Relaxed structures: Li2AlBSe4

In Li2AlBSe4, a fraction x of the B atoms was replaced by Ga. Every composition used one cell of 16 atoms with 2 of these sites, and the atoms and the lattice relaxed.

Li2AlBSe4 (C2), relaxed in HSE06 (VASP):
{"group": "C2", "cell": {"a": 8.146, "b": 9.847, "c": 5.76, "beta": 134.99}, "sites": [["Al", "2a", 0, 0.5, 0], ["B", "2b", 0, 0.75, 0.5], ["Li", "2a", 0, 0.0001, 0], ["Li", "2b", 0, 0.25, 0.5], ["Se", "4c", 0.2039, 0.6336, 0.4848], ["Se", "4c", 0.219, 0.8663, 0.9229]]}

Li2AlBSe4 (started in C2), relaxed in PBEsol (GPAW) (doubtful: it relaxed to a cell whose proportions differ from the given one's by over 8%):
{"group": "I-4", "cell": {"a": 5.795, "c": 9.698}, "sites": [["Al", "2b", 0, 0, 0.5], ["B", "2c", 0, 0.5, 0.25], ["Li", "2a", 0, 0, 0], ["Li", "2d", 0, 0.5, 0.75], ["Se", "8g", 0.2045, 0.2819, 0.3663]]}

Li2AlBSe4 (C2), relaxed in r2SCAN (VASP):
{"group": "C2", "cell": {"a": 8.166, "b": 9.846, "c": 5.775, "beta": 135.0}, "sites": [["Al", "2a", 0, 0.5, 0], ["B", "2b", 0, 0.75, 0.5], ["Li", "2a", 0, 0, 0], ["Li", "2b", 0, 0.2502, 0.5], ["Se", "4c", 0.2043, 0.6332, 0.9242], ["Se", "4c", 0.2198, 0.8668, 0.5155]]}

Li4Al2GaBSe8 (C2), relaxed in PBEsol (GPAW) (doubtful: it relaxed to a cell whose proportions differ from the given one's by over 8%):
{"group": "C2", "cell": {"a": 8.294, "b": 10.084, "c": 8.296, "beta": 90.01}, "sites": [["Al", "4c", 0.239, 0.7503, 0.264], ["B", "2b", 0, 0.0089, 0.5], ["Ga", "2a", 0, 0.4927, 0], ["Li", "2a", 0, 0.0128, 0], ["Li", "2b", 0, 0.4804, 0.5], ["Li", "4c", 0.249, 0.7517, 0.7398], ["Se", "4c", 0.0033, 0.6173, 0.2471], ["Se", "4c", 0.013, 0.1251, 0.7073], ["Se", "4c", 0.208, 0.8945, 0.4925], ["Se", "4c", 0.2447, 0.3638, 0.9889]]}

Li4Al2GaBSe8 (C2), relaxed in r2SCAN (VASP):
{"group": "C2", "cell": {"a": 8.249, "b": 10.234, "c": 8.27, "beta": 90.03}, "sites": [["Al", "4c", 0.2404, 0.75, 0.2629], ["B", "2b", 0, 0.0071, 0.5], ["Ga", "2a", 0, 0.4933, 0], ["Li", "2a", 0, 0.0105, 0], ["Li", "2b", 0, 0.4871, 0.5], ["Li", "4c", 0.2492, 0.7518, 0.7393], ["Se", "4c", 0.0045, 0.6188, 0.2445], ["Se", "4c", 0.0134, 0.1233, 0.7084], ["Se", "4c", 0.2099, 0.8926, 0.4912], ["Se", "4c", 0.2427, 0.3644, 0.9884]]}

Li2AlGaSe4 (C2), relaxed in HSE06 (VASP):
{"group": "C2", "cell": {"a": 8.3, "b": 10.8, "c": 5.872, "beta": 134.97}, "sites": [["Al", "2a", 0, 0.5, 0], ["Ga", "2b", 0, 0.75, 0.5], ["Li", "2a", 0, 0.0001, 0], ["Li", "2b", 0, 0.25, 0.5], ["Se", "4c", 0.2289, 0.6237, 0.4776], ["Se", "4c", 0.2489, 0.3762, 0.02]]}

Li2AlGaSe4 (C2), relaxed in PBEsol (GPAW) (doubtful: it relaxed to a cell whose proportions differ from the given one's by over 8%):
{"group": "C2", "cell": {"a": 8.314, "b": 10.734, "c": 5.879, "beta": 134.99}, "sites": [["Al", "2a", 0, 0.5, 0], ["Ga", "2b", 0, 0.75, 0.5], ["Li", "2a", 0, 0, 0], ["Li", "2b", 0, 0.25, 0.5], ["Se", "4c", 0.2312, 0.6235, 0.9824], ["Se", "4c", 0.2488, 0.3765, 0.4801]]}

Li2AlGaSe4 (C2), relaxed in r2SCAN (VASP):
{"group": "C2", "cell": {"a": 8.303, "b": 10.781, "c": 5.872, "beta": 135.0}, "sites": [["Al", "2a", 0, 0.5001, 0], ["Ga", "2b", 0, 0.2502, 0.5], ["Li", "2a", 0, 0.9998, 0], ["Li", "2b", 0, 0.7498, 0.5], ["Se", "4c", 0.2291, 0.3763, 0.9803], ["Se", "4c", 0.249, 0.6237, 0.4781]]}
